Relaxed structures: Au2BrI

The amount of Zn in a sheet of Au2BrI was varied, by putting it in place of one Au atom in cells of 36, 16 and 8 atoms. In each cell the atoms and the in-plane lattice relaxed.

A sheet of Au2BrI, relaxed in PBEsol:
4
Lattice="4.1626 -0.0641 0 -0.0641 4.1626 0 0 0 17.2224" pbc="T T F"
Br 2.049 2.049 6.529
Au 1.029 1.029 8.546
Au 3.07 3.07 8.546
I 0 0 10.705

Zn substituting for Au in a sheet of Au2BrI, 12.5% Zn, relaxed in PBEsol:
16
Lattice="8.623 -1.026 0 -1.0235 8.6566 0 0 0 17.2224" pbc="T T F"
Br 1.548 2.583 6.438
Br 5.779 5.622 6.501
Br 6.097 1.149 6.658
Br 1.052 7.055 6.768
Zn 2.195 3.972 8.304
Au 4.89 4.326 8.415
Au 0.71 1.541 8.491
Au 7.033 2.407 8.592
Au 6.736 6.628 8.557
Au 0.209 5.695 8.665
Au 5.583 -0.065 8.751
Au 2.921 6.312 8.761
I 3.793 2.78 10.202
I 0.296 0.106 10.6
I 8.059 3.36 10.803
I 3.712 7.637 11.002

Zn substituting for Au in a sheet of Au2BrI, 25% Zn, relaxed in PBEsol:
8
Lattice="-4.4769 4.4118 0 -3.4755 -3.4189 0 0 0 17.2224" pbc="T T F"
Br -4.912 -0.949 6.158
Br -5.574 2.888 6.694
Au -3.559 1.612 7.76
Au -6.673 1.713 8.527
Au -4.64 -0.753 8.618
Zn -2.158 0.182 9.235
I -4.433 3.825 10.377
I -4.161 -0.248 11.17
